Crystal record: Ca3ZnO4 (Pmm2)

This crystal was built from Mg3ZnO4 (Pmm2; itself made from MgO by substitution) by replacing Mg by Ca.

How was it computed?
The geometry is from PBEsol (VASP, 520 eV cutoff) under symmetry constraints. Single-point runs followed with the hybrid PBE0@PBE (GPAW). Values from the machine-learned potential SevenNet-l3i5 follow a separate relaxation.

Computing times, on virtual CPUs of a shared server
Method | k-points | One run
PBEsol (VASP) | 10×8×6 | not given
PBE0@PBE (GPAW) | 5×5×3 | 6.5 min on 8 CPUs
SevenNet-l3i5 | n/a | under 1 s on 1 CPU
One run is the wall time to compute the 8-atom cell from scratch, at fixed geometry with those k-points, plus any analysis of its bands, orbitals and charges, which differs between methods.

A machine-learned potential finds that this structure, once disturbed, distorts and gains at least 27 meV per atom. The PBE0@PBE k-mesh misses a band edge, which was reached by a step of 0.14 eV along the PBEsol bands.

Where are the atoms?
The crystal is orthorhombic (Pmm2). Its primitive cell in extended XYZ format, in Å:
8
Lattice="3.8131 0 0 0 4.6841 0 0 0 6.682" pbc="T T T"
O 0 0 2.066
O 1.907 2.342 1.134
O 1.907 0 5.723
O 0 2.342 4.447
Ca 0 2.342 2.174
Ca 1.907 2.342 5.655
Ca 0 0 4.451
Zn 1.907 0 1.078

Ca has 5 O at 2.16 to 2.38 Å; Zn has 5 O at 2.04 to 2.34 Å.

What is known of its stability?
At 0 K, SevenNet-l3i5 finds it unstable, with imaginary vibration at the zone centre (down to 161i cm⁻¹).

What does the calculation predict?
Property | Method and value
Band gap (eV) | PBEsol gives 1.81, PBE0@PBE gives 4.12
Formation energy (eV/atom) | PBEsol gives −2.540, SevenNet-l3i5 gives −2.469
Volume per atom (Å³) | PBEsol gives 14.92, SevenNet-l3i5 gives 15.47
Harmonic-mean electron mass (m_e) | PBEsol gives 0.364

In PBEsol the gap is indirect; the valence edge is mainly O p.